Relaxed structures: La6CuSe5

One point defect at a time was put into La6CuSe5: Se vacancy (site 1 of 3); Se vacancy (site 3 of 3); La vacancy (site 2 of 2). The perfect cell has 36 atoms. Its lattice was held, and the atoms relaxed.

La6CuSe5 (C2/m), relaxed in PBEsol:
{"group": "C2/m", "cell": {"a": 7.378, "b": 12.749, "c": 7.365, "beta": 109.53}, "sites": [["Cu", "2a", 0, 0, 0], ["La", "4i", 0.2492, 0, 0.7494], ["La", "8j", 0.2487, 0.1667, 0.2487], ["Se", "2d", 0, 0.5, 0.5], ["Se", "4g", 0, 0.3344, 0], ["Se", "4h", 0, 0.1688, 0.5]]}

A neutral Se vacancy (site 1 of 3) in La6CuSe5 (C2/m), 36-atom cell, relaxed in r2SCAN:
{"group": "C2/m", "cell": {"a": 14.321, "b": 12.96, "c": 12.232, "beta": 115.21}, "sites": [["Cu", "2c", 0, 0, 0.5], ["Cu", "4i", 0.1698, 0.5, 0.8345], ["La", "4i", 0.001, 0, 0.7475], ["La", "4i", 0.1671, 0.5, 0.0802], ["La", "4i", 0.169, 0.5, 0.5873], ["La", "8j", 0.0031, 0.3354, 0.752], ["La", "8j", 0.1638, 0.1647, 0.5815], ["La", "8j", 0.1689, 0.1639, 0.084], ["Se", "4g", 0, 0.3311, 0], ["Se", "4h", 0, 0.3351, 0.5], ["Se", "4i", 0.1663, 0.5, 0.3331], ["Se", "8j", 0.1657, 0.1704, 0.3322], ["Se", "8j", 0.1681, 0.1674, 0.8338]]}

A neutral Se vacancy (site 1 of 3) in La6CuSe5 (C2/m), 36-atom cell, relaxed in PBEsol:
{"group": "C2/m", "cell": {"a": 14.098, "b": 12.749, "c": 12.041, "beta": 115.17}, "sites": [["Cu", "2c", 0, 0, 0.5], ["Cu", "4i", 0.1694, 0.5, 0.8343], ["La", "4i", 0.0014, 0, 0.7504], ["La", "4i", 0.167, 0.5, 0.0829], ["La", "4i", 0.1683, 0.5, 0.584], ["La", "8j", 0.0009, 0.3331, 0.7509], ["La", "8j", 0.166, 0.1673, 0.5828], ["La", "8j", 0.1671, 0.1667, 0.0829], ["Se", "4g", 0, 0.3324, 0], ["Se", "4h", 0, 0.335, 0.5], ["Se", "4i", 0.1665, 0.5, 0.3331], ["Se", "8j", 0.1657, 0.1684, 0.3321], ["Se", "8j", 0.1683, 0.1672, 0.834]]}

A neutral Se vacancy (site 3 of 3) in La6CuSe5 (C2/m), 36-atom cell, relaxed in r2SCAN:
35
Lattice="1.2432 -6.4799 7.0515 1.2432 6.4799 7.0515 -9.9944 0 7.0529" pbc="T T T"
La -2.457 -0.002 1.749
La 0.024 -4.361 5.326
La -3.725 -2.128 5.316
La -0.034 -0.009 5.304
La -3.735 2.133 5.313
Se -6.247 -2.142 7.047
Se 1.242 -2.142 7.057
Cu -9.962 -0.018 7.051
Cu -2.503 0.01 7.052
Se -6.241 2.152 7.053
Se 1.236 2.152 7.051
La -1.28 -2.128 8.788
La -4.971 -0.009 8.8
La -1.27 2.133 8.791
Se -3.741 -6.473 10.57
Se -0.003 -4.272 10.579
Se -3.759 -2.205 10.581
Se -7.5 -0.012 10.578
Se -0.021 0.007 10.586
Se -3.759 2.207 10.576
Se -7.5 4.271 10.578
Se -0.003 4.275 10.575
La -6.228 -2.132 12.388
La 1.261 -2.115 12.358
La -2.548 -0.002 12.355
La -6.235 2.136 12.38
Se -1.259 -2.148 14.104
Cu -5.038 -0.018 14.106
Se -1.259 2.156 14.104
La -7.521 -4.344 15.829
La -3.78 -2.115 15.849
La -3.786 2.119 15.83
La -7.529 4.348 15.821
La -7.469 0.004 15.865
La -5.045 0.004 19.395

A neutral Se vacancy (site 3 of 3) in La6CuSe5 (C2/m), 36-atom cell, relaxed in PBEsol:
35
Lattice="1.2262 -6.3745 6.9414 1.2262 6.3745 6.9414 -9.8403 0 6.9397" pbc="T T T"
La -2.452 -0.002 1.744
La 0.008 -4.262 5.233
La -3.688 -2.124 5.209
La 0.002 -0.008 5.203
Se -6.154 -2.106 6.934
Cu -9.805 -0.025 6.948
Cu -2.463 0.011 6.941
Se -6.148 2.115 6.937
Se 1.223 2.115 6.945
La -1.237 -2.124 8.672
La -4.927 -0.008 8.678
La -1.229 2.131 8.675
Se -3.69 -6.367 10.403
Se 0.001 -4.221 10.418
Se -3.7 -2.152 10.406
Se -7.383 -0.012 10.411
Se -0.009 0.007 10.421
Se -3.7 2.153 10.405
Se -7.383 4.231 10.411
Se 0 4.222 10.417
La -2.47 -4.244 12.148
La -2.474 -0.002 12.137
La -6.146 -2.129 12.163
La 1.232 -2.113 12.154
La -6.155 2.132 12.161
Se -8.611 -2.106 13.887
Se -1.236 -2.112 13.882
Cu -4.961 -0.025 13.873
Se -1.236 2.122 13.882
La -7.385 -4.242 15.602
La -3.705 -2.113 15.611
La -7.383 0 15.625
La -3.707 2.112 15.59
La -7.393 4.245 15.6
La -4.93 0 19.079

A neutral La vacancy (site 2 of 2) in La6CuSe5 (C2/m), 36-atom cell, relaxed in r2SCAN:
35
Lattice="1.2432 -6.4799 7.0515 1.2432 6.4799 7.0515 -9.9944 0 7.0529" pbc="T T T"
La 0.006 -4.299 5.299
La -3.736 -2.139 5.313
La -7.484 0.024 5.316
La -0.029 0.042 5.279
La -3.72 2.129 5.339
La 0.037 4.346 5.306
Se 1.24 -2.151 7.033
Se -2.485 -4.321 7.06
Se -6.26 -2.143 7.058
Cu -2.503 -0.005 7.064
Se -6.267 2.153 7.077
La -1.252 -6.461 8.831
La -8.738 -2.156 8.831
La -1.251 -2.114 8.777
La -4.984 0.017 8.805
La -1.272 2.149 8.793
Se -7.497 -4.295 10.593
Se -0.021 -4.269 10.552
Se -3.75 -2.211 10.581
Se -7.506 -0.015 10.57
Se 0.002 0.009 10.577
Se -3.763 2.199 10.573
Se -7.461 4.317 10.61
Se -0.001 4.306 10.574
La -6.227 -2.147 12.402
La -2.535 0.007 12.358
La -6.245 2.117 12.351
Cu 2.376 -0.169 13.972
Se -1.261 -2.144 14.108
Cu -5.006 0.007 14.091
Se -8.739 2.145 14.114
La -3.792 -2.146 15.845
La -3.776 2.138 15.836
La -7.464 -0.04 15.854
Se -2.517 0.001 17.629

A neutral La vacancy (site 2 of 2) in La6CuSe5 (C2/m), 36-atom cell, relaxed in PBEsol:
35
Lattice="1.2262 -6.3745 6.9414 1.2262 6.3745 6.9414 -9.8403 0 6.9397" pbc="T T T"
Se -1.226 -2.125 3.467
La -0.004 -4.205 5.203
La -7.346 0.025 5.21
La 0.002 0.026 5.19
La -3.687 2.125 5.23
La 0.015 4.239 5.199
Se -2.45 -4.254 6.947
Se -6.161 -2.108 6.941
Cu -2.463 -0.009 6.955
Se -6.19 2.123 6.982
La -1.258 -6.358 8.712
La -4.922 -4.236 8.672
La -8.59 -2.144 8.704
La -1.211 -2.12 8.664
La -4.938 0.014 8.679
La -1.233 2.14 8.673
Se -3.701 -6.372 10.414
Se -7.38 -4.241 10.424
Se 0.008 -4.219 10.384
Se -3.688 -2.151 10.415
Se -7.399 0.012 10.394
Se 0.007 0.004 10.411
Se -3.703 2.145 10.405
Se -7.364 4.238 10.416
La -2.456 0.006 12.141
La -6.162 2.12 12.138
La -6.146 -2.14 12.175
La -2.468 4.242 12.151
Cu 2.371 -0.119 13.79
Se -8.599 -2.137 13.887
Se -1.234 -2.109 13.883
Cu -4.921 0.012 13.869
Se -8.604 2.113 13.887
La -3.709 -2.135 15.61
La -7.378 -0.028 15.621
